MgCdCrO4 (Imma)

The starting structure is that of ZnFeGaO4 (Imma), with Ga replaced by Cr, Fe replaced by Cd, and Zn replaced by Mg.

VASP relaxed the atoms and the lattice in PBE+U, with PBE PAW potentials (O, Mg, Cr_pv, Cd), a 520 eV cutoff, Gaussian smearing of 0.05 eV, U = 3.7 eV on Cr d and 5×5×5 k-points along the computed cell's own vectors. r2SCAN was run once at that geometry, with no U, from the same starting spins. Its potential for Cr has the 3p shell in the core. The spins are collinear and spin–orbit coupling is left out, so no moment has an orbital part. An atom's moment is the part within a sphere round it, so the atoms' moments needn't add up to the cell's. In a test, such moments on V to Ni lay typically 0.2 to 0.4 μB from measured ordered moments. In a test, a search of spin orders like the one below ended with antiparallel spins for three in four known antiferromagnets, and with parallel ones for seven in eight ferromagnets.

Computing times, on virtual CPUs of a shared server
Method | k-points | Work | Runs | Total CPU time
PBE+U (VASP) | 5×5×5 | 1 cell of 14 atoms, relaxed | 7 | 4.6 h
r2SCAN (VASP) | 5×5×5 | 1 cell of 14 atoms, fixed geometry | 1 | 25 min
A total includes any relaxation, mostly from another method's geometry, and further runs for band edges, spin states, other properties or references, whose cells and meshes can differ.

In a metal, r2SCAN tends to overstate moments. The PBE+U formation energy is against the pure elements, each relaxed by the same method but with no U on Cr. It includes the fitted corrections of Wang et al. (2021) that the Materials Project uses: −0.687 eV for each O and −1.999 eV for each Cr. In a test on known compounds, such values lay typically 0.05 eV per atom from measured enthalpies, and over 0.18 in one case of ten. It doesn't show whether the crystal is stable against other compounds.

The crystal is orthorhombic (Imma). Its 14-atom cell in POSCAR format:
MgCdCrO4
1.0
-3.0789 3.0468 4.5291
3.0789 -3.0468 4.5291
3.0789 3.0468 -4.5291
O Mg Cr Cd
8 2 2 2
Direct
0.2891 0.8012 0.0121
0.2891 0.2771 0.4879
0.7109 0.1988 0.9879
0.7109 0.7229 0.5121
0.2843 0.7559 0.5284
0.7274 0.7559 0.9716
0.7157 0.2441 0.4716
0.2726 0.2441 0.0284
0.1387 0.8887 0.25
0.8613 0.1113 0.75
0.5 0.5 0.5
0.5 0 0
0.5 0.5 0
0 0.5 0.5

Spin moments in μB, in the same order of atoms:
PBE+U: −0.12 −0.12 −0.12 −0.12 −0.06 −0.06 −0.06 −0.06 0.00 0.00 2.36 2.36 −0.01 −0.01
r2SCAN: −0.16 −0.16 −0.16 −0.16 −0.03 −0.03 −0.03 −0.03 0.00 0.00 2.35 2.35 −0.01 −0.01

Property | Method and value
Net spin moment of the 14-atom cell | PBE+U gives 4.00 μB, r2SCAN gives 4.00 μB
Formation energy | PBE+U gives −2.034 eV/atom
Volume | PBE+U gives 12.14 Å³ per atom

In PBE+U the state given has parallel spins, and no gap or one of under 0.1 eV. Its spins started with sizes of 4 μB on Cr. The crystal was first relaxed from a start with parallel spins, and two other patterns of signs were then tried at that geometry. The first state is the one given. The nearest other had antiparallel spins that cancel, and lay 3 meV per atom of Cr above it. So small a difference leaves the true order open. The relaxation kept the symmetry of the atoms and their starting spins. Any distortions of under 0.02 Å were then averaged out.